ZrTiI8 (C2)

This crystal was modelled from TiI4 (C2/c) by replacing 50% of the Ti by Zr in an ordered pattern.

Method
The geometry is from PBE+D3(BJ) (VASP, 450 eV cutoff) under symmetry constraints. Single-point runs followed with the hybrid HSE06 (VASP). Values from the machine-learned potential PET-MAD-S 1.6+D3(BJ) follow a separate relaxation.

Computing times, on virtual CPUs of a shared server
Method | k-points | One run
PBE+D3(BJ) (VASP) | 4×4×4 | not given
GLLB-SC (GPAW) | 4×4×4 | 6 min on 2 CPUs
HSE06 (VASP) | 2×2×2 | not given
PET-MAD-S 1.6+D3(BJ) | n/a | under 1 s on 1 CPU
One run is the wall time to compute the 10-atom cell from scratch, at fixed geometry with those k-points, plus any analysis of its bands, orbitals and charges, which differs between methods.

Spin-orbit coupling is left out of the properties listed below, though the crystal holds I. The formation energy's elemental references include the I2 molecule.

Structure
The crystal is monoclinic (C2). Its primitive cell in extended XYZ format, in Å:
10
Lattice="6.6516 -4.078 0.0244 6.6516 4.078 0.0244 -0.0718 0 6.9383" pbc="T T T"
Zr 6.598 -1.281 5.228
Ti 6.634 1.315 1.759
I 8.169 0.974 6.46
I 5.027 0.974 3.996
I 5.059 -0.916 0.625
I 8.209 -0.916 2.893
I 11.495 1.012 4.183
I 1.701 1.012 6.273
I 8.267 2.99 2.838
I 5 2.99 0.68

Stability
At 0 K, PBE+D3(BJ) finds no imaginary vibration at the zone centre.

Properties
Band gap (eV): PBE+D3(BJ) gives 1.02, HSE06 gives 1.85
Formation energy (eV/atom): PBE+D3(BJ) gives −1.153, PET-MAD-S 1.6+D3(BJ) gives −1.252
Volume per atom (Å³): PBE+D3(BJ) gives 37.64, PET-MAD-S 1.6+D3(BJ) gives 38.45
Bulk modulus (GPa): PBE+D3(BJ) gives 12, PET-MAD-S 1.6+D3(BJ) gives 13
Harmonic-mean hole mass (m_e): PBE+D3(BJ) gives 0.61

In PBE+D3(BJ) the gap is nearly direct; the valence edge is mainly I p; the conduction edge is mainly Ti d.